Relaxed structures: Zr6CuP2

In Zr6CuP2, every Cu atom was replaced by Zn, Ag or Au. Each began in the structure of Zr6CuP2, and the atoms and the lattice relaxed within its symmetry.

Zr6ZnP2 (P-62m), relaxed in PBEsol:
{"group": "P-62m", "cell": {"a": 7.236, "c": 3.694}, "sites": [["P", "2d", "1/3", "2/3", 0.5], ["Zn", "1a", 0, 0, 0], ["Zr", "3f", 0, 0.4167, 0], ["Zr", "3g", 0, 0.7401, 0.5]]}

Zr6AgP2 (P-62m), relaxed in PBEsol:
{"group": "P-62m", "cell": {"a": 7.331, "c": 3.679}, "sites": [["Ag", "1a", 0, 0, 0], ["P", "2d", "1/3", "2/3", 0.5], ["Zr", "3f", 0, 0.4169, 0], ["Zr", "3g", 0, 0.7305, 0.5]]}

Zr6AuP2 (P-62m), relaxed in PBEsol:
{"group": "P-62m", "cell": {"a": 7.339, "c": 3.675}, "sites": [["Au", "1a", 0, 0, 0], ["P", "2d", "1/3", "2/3", 0.5], ["Zr", "3f", 0, 0.4159, 0], ["Zr", "3g", 0, 0.7307, 0.5]]}
